Relaxed structures: C

The crystal structure of C was changed from R-3m (form 1) to C2/m, diamond, R-3m (form 2) or P63/mmc. The composition was held, and the atoms and the lattice relaxed within each structure's symmetry.

C (Fd-3m), relaxed in rVV10:
{"group": "Fd-3m", "origin": 2, "cell": {"a": 3.584}, "sites": [["C", "8b", 0.125, 0.125, 0.625]]}
